Relaxed structures: LaAuS2

In LaAuS2, every S atom was replaced by O, Se or Te. Each began in the structure of LaAuS2, and the atoms and the lattice relaxed within its symmetry.

LaAuS2 (Pnnm), relaxed in PBEsol (VASP):
{"group": "Pnnm", "cell": {"a": 6.098, "b": 7.273, "c": 4.413}, "sites": [["Au", "2c", 0, 0.5, 0], ["La", "2a", 0, 0, 0], ["S", "4g", 0.1995, 0.8072, 0.5]]}

LaAuS2 (Pnnm), relaxed in vdW-DF (SIESTA):
{"group": "Pnnm", "cell": {"a": 6.386, "b": 7.521, "c": 4.53}, "sites": [["Au", "2c", 0, 0.5, 0], ["La", "2a", 0, 0, 0], ["S", "4g", 0.1996, 0.8083, 0.5]]}

LaAuO2 (Pnnm), unstable to distortion according to a learned potential, relaxed in PBEsol (VASP):
{"group": "Pnnm", "cell": {"a": 5.431, "b": 6.389, "c": 3.809}, "sites": [["Au", "2c", 0, 0.5, 0], ["La", "2a", 0, 0, 0], ["O", "4g", 0.197, 0.8232, 0.5]]}

LaAuO2 (Pnnm), unstable to distortion according to a learned potential, relaxed in r2SCAN (VASP):
{"group": "Pnnm", "cell": {"a": 5.507, "b": 6.458, "c": 3.832}, "sites": [["Au", "2c", 0, 0.5, 0], ["La", "2a", 0, 0, 0], ["O", "4g", 0.1976, 0.8263, 0.5]]}

LaAuSe2 (Pnnm), relaxed in PBEsol (VASP):
{"group": "Pnnm", "cell": {"a": 6.314, "b": 7.559, "c": 4.568}, "sites": [["Au", "2c", 0, 0.5, 0], ["La", "2a", 0, 0, 0], ["Se", "4g", 0.1946, 0.8018, 0.5]]}

LaAuSe2 (Pnnm), relaxed in r2SCAN (VASP):
{"group": "Pnnm", "cell": {"a": 6.528, "b": 7.631, "c": 4.608}, "sites": [["Au", "2c", 0, 0.5, 0], ["La", "2a", 0, 0, 0], ["Se", "4g", 0.2021, 0.8066, 0.5]]}

LaAuSe2 (Pnnm), relaxed in vdW-DF (SIESTA):
{"group": "Pnnm", "cell": {"a": 6.622, "b": 7.812, "c": 4.707}, "sites": [["Au", "2c", 0, 0.5, 0], ["La", "2a", 0, 0, 0], ["Se", "4g", 0.1934, 0.8021, 0.5]]}

LaAuTe2 (Pnnm), unstable to distortion according to a learned potential, relaxed in HSE06 (VASP):
{"group": "Pnnm", "cell": {"a": 7.11, "b": 8.059, "c": 4.885}, "sites": [["Au", "2c", 0, 0.5, 0], ["La", "2a", 0, 0, 0], ["Te", "4g", 0.2059, 0.8066, 0.5]]}

LaAuTe2 (Pnnm), unstable to distortion according to a learned potential, relaxed in PBEsol (VASP):
{"group": "Pnnm", "cell": {"a": 6.729, "b": 8.159, "c": 4.788}, "sites": [["Au", "2c", 0, 0.5, 0], ["La", "2a", 0, 0, 0], ["Te", "4g", 0.1975, 0.7994, 0.5]]}

LaAuTe2 (Pnnm), unstable to distortion according to a learned potential, relaxed in r2SCAN (VASP):
{"group": "Pnnm", "cell": {"a": 7.117, "b": 8.074, "c": 4.88}, "sites": [["Au", "2c", 0, 0.5, 0], ["La", "2a", 0, 0, 0], ["Te", "4g", 0.2067, 0.8059, 0.5]]}

LaAuSe2 (Pnnm), held on the lattice of LaAuS2, relaxed in HSE06 (VASP):
{"group": "Pnnm", "cell": {"a": 6.323, "b": 7.328, "c": 4.446}, "sites": [["Au", "2c", 0, 0.5, 0], ["La", "2a", 0, 0, 0], ["Se", "4g", 0.1926, 0.7975, 0.5]]}

LaAuSe2 (Pnnm), held on the lattice of LaAuS2, relaxed in PBEsol (VASP):
{"group": "Pnnm", "cell": {"a": 6.098, "b": 7.273, "c": 4.413}, "sites": [["Au", "2c", 0, 0.5, 0], ["La", "2a", 0, 0, 0], ["Se", "4g", 0.1823, 0.7916, 0.5]]}

LaAuSe2 (Pnnm), held on the lattice of LaAuS2, relaxed in r2SCAN (VASP):
{"group": "Pnnm", "cell": {"a": 6.262, "b": 7.37, "c": 4.449}, "sites": [["Au", "2c", 0, 0.5, 0], ["La", "2a", 0, 0, 0], ["Se", "4g", 0.1912, 0.7966, 0.5]]}
